Relaxed structures: SbTaO4

In SbTaO4, a fraction x of the Sb atoms was replaced by Ga. Every composition used one cell of 12 atoms with 2 of these sites, and the atoms and the lattice relaxed.

SbTaO4 (Pnc2), relaxed in HSE06:
{"group": "Pnc2", "cell": {"a": 5.406, "b": 5.289, "c": 5.678}, "sites": [["O", "4c", 0.1953, 0.1584, 0.2929], ["O", "4c", 0.3626, 0.747, 0.0902], ["Sb", "2a", 0, 0, 0.0273], ["Ta", "2b", 0.5, 0, 0.3861]]}

SbTaO4 (Pnc2), relaxed in PBEsol:
{"group": "Pnc2", "cell": {"a": 5.379, "b": 5.241, "c": 5.648}, "sites": [["O", "4c", 0.1947, 0.1652, 0.2948], ["O", "4c", 0.3596, 0.7498, 0.0934], ["Sb", "2a", 0, 0, 0.0174], ["Ta", "2b", 0.5, 0, 0.3859]]}

GaSbTa2O8 (P2), unstable to distortion according to a learned potential, relaxed in PBEsol:
{"group": "P2", "cell": {"a": 4.818, "b": 5.627, "c": 5.266, "beta": 94.19}, "sites": [["Ga", "1a", 0, 0.0287, 0], ["O", "2e", 0.1816, 0.2843, 0.1997], ["O", "2e", 0.2489, 0.0822, 0.6721], ["O", "2e", 0.2692, 0.5957, 0.629], ["O", "2e", 0.2722, 0.8157, 0.1736], ["Sb", "1c", 0.5, 0.5231, 0], ["Ta", "1b", 0, 0.3642, 0.5], ["Ta", "1d", 0.5, 0.8876, 0.5]]}

GaSbTa2O8 (P2), unstable to distortion according to a learned potential, relaxed in r2SCAN:
{"group": "P2", "cell": {"a": 4.834, "b": 5.628, "c": 5.284, "beta": 94.59}, "sites": [["Ga", "1a", 0, 0.03, 0], ["O", "2e", 0.1768, 0.2822, 0.2022], ["O", "2e", 0.2516, 0.0809, 0.6705], ["O", "2e", 0.2692, 0.5963, 0.6293], ["O", "2e", 0.2729, 0.8145, 0.1701], ["Sb", "1c", 0.5, 0.5283, 0], ["Ta", "1b", 0, 0.3648, 0.5], ["Ta", "1d", 0.5, 0.8883, 0.5]]}
